Tetragonal Ge5SnN8 from first principles

This crystal was derived from Ge5SiN8 (I-4; itself made from Ge3N4 by substitution) by replacing Si by Sn.

The geometry is from PBE (GPAW, 850 eV cutoff) under symmetry constraints. Values from the machine-learned potential SevenNet-l3i5+D3(BJ) follow a separate relaxation.

Computing times, on virtual CPUs of a shared server
Method | k-points | One run
PBE (GPAW) | 5×5×5 | 3.7 min on 4 CPUs
revTPSS (VASP) | 5×5×5 | not given
SevenNet-l3i5+D3(BJ) | n/a | 1.6 s on 1 CPU
One run is the wall time to compute the 14-atom cell from scratch, at fixed geometry with those k-points, plus any analysis of its bands, orbitals and charges, which differs between methods.

data_Ge5SnN8
_symmetry_space_group_name_H-M 'I-4'
_symmetry_Int_Tables_number 82
_cell_length_a 6.988
_cell_length_b 6.988
_cell_length_c 7.053
_cell_angle_alpha 90
_cell_angle_beta 90
_cell_angle_gamma 90
loop_
_atom_site_label
_atom_site_fract_x
_atom_site_fract_y
_atom_site_fract_z
N1 0.0287 0.2395 0.3428
N2 0.7272 0.0299 0.1035
Sn1 0 0 0.5
Ge1 0.1156 0.7478 0.1221
Ge2 0.5 0 0.25

Sn has 4 N at 2.02 Å; Ge has 4 N at 1.85 to 1.91 Å.

Band gap (eV): PBE gives 1.05
Formation energy (eV/atom): PBE gives 0.140, SevenNet-l3i5+D3(BJ) gives −0.077
Volume per atom (Å³): PBE gives 12.30, SevenNet-l3i5+D3(BJ) gives 12.02
Bulk modulus (GPa): SevenNet-l3i5+D3(BJ) gives 176
Harmonic-mean electron mass (m_e): PBE gives 0.160

In PBE the gap is indirect; the valence edge is mainly N p; the conduction edge is mainly N s and Ge s.

At 0 K, SevenNet-l3i5+D3(BJ) finds no imaginary vibration at the zone centre. In PBE it is unstable against its elements.